Cubic NiIn3 from first principles

This crystal was derived from CuIn3 (C2/m; itself made from In by substitution) by replacing Cu by Ni, then relaxing it anew from a structure of space group Pm-3m.

How was it computed?
The geometry is from PBEsol (VASP, 450 eV cutoff) under symmetry constraints. Values from the machine-learned potential PET-OMat-S and LDA (our DFT code) follow a separate relaxation.

Computing times, on virtual CPUs of a shared Intel Xeon (Granite Rapids) server
Method | k-points | One run
PBEsol (VASP) | 10×10×10 | not given
LDA (our DFT code) | 10×10×10 | 9.9 s on 1 CPU
r2SCAN (our DFT code) | 10×10×10 | 25 s on 1 CPU
PET-OMat-S | n/a | under 1 s on 1 CPU
One run is the wall time to compute the 4-atom cell from scratch, at fixed geometry with those k-points, plus any analysis of its bands, orbitals and charges, which differs between methods.

A machine-learned potential finds that this structure, once disturbed, distorts and gains at least 277 meV per atom. The density of states is a broadened average over interpolated bands, and can be 20% or more from the value at the Fermi level itself. The properties listed below are for a state with no moment on Ni. The Fermi velocity is from interpolated bands, which at times puts it 10 to 20% too low.

What does the calculation predict?
Formation energy (eV/atom): PBEsol gives 0.195, PET-OMat-S gives 0.206, LDA gives 0.203
Volume per atom (Å³): PBEsol gives 19.56, PET-OMat-S gives 20.92, LDA gives 18.82
Density of states at E_F (states/eV per atom): PBEsol gives 0.49, LDA gives 0.47
Mean Fermi velocity (10⁵ m/s): PBEsol gives 8.6, LDA gives 8.9

It has no band gap in PBEsol.

What is known of its stability?
At 0 K, PET-OMat-S finds it unstable, with imaginary vibration at the zone centre (down to 57i cm⁻¹). In PBEsol another structure, of space group Immm, lies 249 meV/atom lower.

Where are the atoms?
The crystal is cubic (Pm-3m). Its primitive cell in POSCAR format:
NiIn3
1.0
4.2773 0 0
0 4.2773 0
0 0 4.2773
Ni In
1 3
Direct
0 0 0
0 0.5 0.5
0.5 0 0.5
0.5 0.5 0